Crystal record: AlZrTe (P4/nmm)

AlZrTe was modelled from ScZrTe (P4/nmm) by replacing Sc by Al.

Method
VASP relaxed the cell in r2SCAN, with PBE PAW potentials (Al, Zr_sv, Te), a 450 eV cutoff, Gaussian smearing of 0.1 eV. That geometry also served for LDA (GPAW). A copy was also relaxed with PBEsol (VASP) and the machine-learned potential PET-OMat-S.

Computing times, on virtual CPUs of a shared Intel Xeon server
Method | k-points | One run
r2SCAN (VASP) | 10×10×5 | not given
PBEsol (VASP) | 10×10×5 | not given
LDA (GPAW) | 10×10×5 | 92 s on 2 CPUs
LAK (VASP) | 10×10×5 | not given
v2-sregTM (VASP) | 10×10×5 | not given
PET-OMat-S | n/a | under 1 s on 1 CPU
One run is the wall time to compute the 6-atom cell from scratch, at fixed geometry with those k-points, plus any analysis of its bands, orbitals and charges, which differs between methods.

The cell's proportions changed by 34% as it relaxed. The density of states is a broadened average over interpolated bands, and can be 20% or more from the value at the Fermi level itself.

Properties
Formation energy (eV/atom): r2SCAN gives −0.296, PBEsol gives −0.311, PET-OMat-S gives −0.311
Volume per atom (Å³): r2SCAN gives 23.07, PBEsol gives 22.36, PET-OMat-S gives 23.50
Density of states at E_F (states/eV per atom): r2SCAN gives 0.63, PBEsol gives 0.66, LDA gives 0.72
Highest phonon at Γ (cm⁻¹): PBEsol gives 298, PET-OMat-S gives 290

It has no band gap in r2SCAN, and the states at the Fermi level are mainly Zr d.

Stability
At 0 K, r2SCAN finds it unstable against strain.

Structure
The crystal is tetragonal (P4/nmm). Its primitive cell in fractional coordinates:
a, b, c = 4.594, 4.594, 6.559 Å; α, β, γ = 90°, 90°, 90°
Al 0.5 0 0.2794
Al 0 0.5 0.7206
Zr 0 0 0
Zr 0.5 0.5 0
Te 0.5 0 0.6933
Te 0 0.5 0.3067